Relaxed structures: MgTeMoO6

In a sheet of MgTeMoO6, one Mo atom in 4 was replaced by V or Ta. All runs used one cell of 36 atoms, in which the atoms and the in-plane lattice relaxed.

A sheet of MgTeMoO6, relaxed in r2SCAN:
36
Lattice="5.2992 5.0022 0 -5.2992 5.0022 0 0 0 20.6665" pbc="T T F"
O -1.138 1.749 6.541
O 1.138 3.253 6.541
O -1.138 6.752 6.541
O 1.138 8.255 6.541
Mo 0 2.501 7.56
Mo 0 7.503 7.56
Te -2.65 5.002 8.167
Te 2.65 5.002 8.167
O 0.916 1.16 8.478
O -0.916 3.842 8.478
O 0.916 6.163 8.478
O -0.916 8.844 8.478
O -3.544 3.885 9.402
O 1.755 3.885 9.402
O -1.755 6.119 9.402
O 3.544 6.119 9.402
Mg 0 0 10.031
Mg 0 5.002 10.031
Mg -2.65 2.501 10.635
Mg 2.65 2.501 10.635
O 0.895 1.384 11.264
O -0.895 3.618 11.264
O 0.895 6.386 11.264
O -0.895 8.62 11.264
O -3.566 3.661 12.188
O 1.733 3.661 12.188
O -1.733 6.343 12.188
O 3.566 6.343 12.188
Te 0 2.501 12.499
Te 0 7.503 12.499
Mo -2.65 5.002 13.106
Mo 2.65 5.002 13.106
O -1.512 4.25 14.126
O 3.787 4.25 14.126
O -3.787 5.754 14.126
O 1.512 5.754 14.126

A sheet of MgTeMoO6, relaxed in PBEsol:
36
Lattice="5.2863 5.0016 0 -5.2863 5.0016 0 0 0 20.6665" pbc="T T F"
O -1.136 1.732 6.555
O 1.136 3.27 6.555
O -1.136 6.733 6.555
O 1.136 8.271 6.555
Mo 0 2.501 7.575
Mo 0 7.502 7.575
Te -2.643 5.002 8.153
Te 2.643 5.002 8.153
O 0.922 1.167 8.485
O -0.922 3.834 8.485
O 0.922 6.169 8.485
O -0.922 8.836 8.485
O -3.552 3.882 9.396
O 1.734 3.882 9.396
O -1.734 6.121 9.396
O 3.552 6.121 9.396
Mg 0 0 10.045
Mg 0 5.002 10.045
Mg -2.643 2.501 10.622
Mg 2.643 2.501 10.622
O 0.909 1.381 11.27
O -0.909 3.62 11.27
O 0.909 6.383 11.27
O -0.909 8.622 11.27
O -3.565 3.668 12.181
O 1.721 3.668 12.181
O -1.721 6.335 12.181
O 3.565 6.335 12.181
Te 0 2.501 12.513
Te 0 7.502 12.513
Mo -2.643 5.002 13.091
Mo 2.643 5.002 13.091
O -1.507 4.232 14.111
O 3.779 4.232 14.111
O -3.779 5.771 14.111
O 1.507 5.771 14.111

V substituting for Mo in a sheet of MgTeMoO6, 1 in 4, spin-polarized, relaxed in r2SCAN:
36
Lattice="5.2615 4.9749 0 -5.2558 4.969 0 0 0 20.6665" pbc="T T F"
O -1.142 1.74 6.53
O 1.145 3.232 6.53
O -1.138 6.711 6.533
O 1.146 8.205 6.533
Mo 0.001 2.486 7.548
Mo 0.004 7.458 7.553
Te -2.626 4.97 8.152
Te 2.632 4.973 8.186
O 0.905 1.148 8.473
O -0.902 3.824 8.473
O 0.905 6.125 8.487
O -0.896 8.791 8.487
O -3.516 3.853 9.39
O 1.743 3.857 9.424
O -1.737 6.088 9.39
O 3.522 6.09 9.424
Mg -5.248 4.964 10.047
Mg -0.005 4.977 10.047
Mg -2.631 2.508 10.658
Mg -2.621 7.433 10.658
O 0.88 1.398 11.25
O -0.877 3.574 11.25
O 0.924 6.337 11.28
O -0.915 8.579 11.28
O 1.707 3.637 12.236
O -3.577 3.679 12.174
O -1.676 6.262 12.174
O 3.557 6.31 12.236
Te 0.001 2.486 12.51
Te 0.004 7.458 12.495
V -2.626 4.97 13.031
Mo 2.632 4.973 13.151
O -1.573 4.19 14.035
O -3.68 5.751 14.035
O 3.766 4.214 14.168
O 1.498 5.733 14.168

V substituting for Mo in a sheet of MgTeMoO6, 1 in 4, spin-polarized, relaxed in PBEsol:
36
Lattice="5.2466 4.9742 0 -5.2443 4.9719 0 0 0 20.6665" pbc="T T F"
O -1.141 1.724 6.548
O 1.143 3.249 6.548
O -1.138 6.695 6.549
O 1.142 8.224 6.549
Mo 0.001 2.487 7.567
Mo 0.002 7.46 7.57
Te -2.622 4.972 8.136
Te 2.624 4.974 8.171
O 0.911 1.154 8.48
O -0.91 3.819 8.48
O 0.909 6.133 8.494
O -0.905 8.786 8.494
O -3.524 3.851 9.381
O 1.721 3.854 9.417
O -1.719 6.094 9.381
O 3.527 6.093 9.417
Mg -5.237 4.965 10.062
Mg -0.006 4.98 10.062
Mg -2.627 2.509 10.646
Mg -2.617 7.436 10.646
O 0.887 1.402 11.248
O -0.886 3.571 11.248
O 0.936 6.334 11.288
O -0.932 8.585 11.288
O 1.697 3.644 12.231
O -3.576 3.689 12.162
O -1.667 6.256 12.162
O 3.551 6.303 12.231
Te 0.001 2.487 12.527
Te 0.002 7.46 12.511
V -2.622 4.972 13.019
Mo 2.624 4.974 13.138
O -1.563 4.177 14.012
O -3.68 5.768 14.012
O 3.758 4.202 14.159
O 1.49 5.745 14.159

Ta substituting for Mo in a sheet of MgTeMoO6, 1 in 4, spin-polarized, relaxed in r2SCAN:
36
Lattice="5.3336 5.0999 0 -5.136 4.8894 0 0 0 20.6665" pbc="T T F"
O -1.121 1.773 6.506
O 1.22 3.221 6.506
O -1.011 6.76 6.504
O 1.307 8.224 6.504
Mo 0.049 2.497 7.509
Mo 0.148 7.492 7.513
Te -2.519 4.942 8.15
Te 2.716 5.047 8.207
O 0.892 1.168 8.487
O -0.793 3.826 8.487
O 0.996 6.176 8.506
O -0.7 8.808 8.506
O -3.392 3.812 9.382
O 1.824 3.932 9.442
O -1.645 6.072 9.382
O 3.608 6.163 9.442
Mg -5.118 4.886 10.081
Mg 0.08 4.998 10.081
Mg -2.564 2.44 10.652
Mg 2.663 2.555 10.652
O 0.945 1.416 11.292
O -0.846 3.578 11.292
O 1.09 6.349 11.299
O -0.793 8.635 11.299
O -3.549 3.594 12.091
O -1.489 6.29 12.091
O 1.711 3.679 12.31
O 3.721 6.415 12.31
Te 0.148 7.492 12.496
Te 0.049 2.497 12.591
Ta -2.519 4.942 12.964
Mo 2.716 5.047 13.145
O -1.321 3.991 13.977
O -3.716 5.893 13.977
O 3.809 4.267 14.181
O 1.623 5.827 14.181
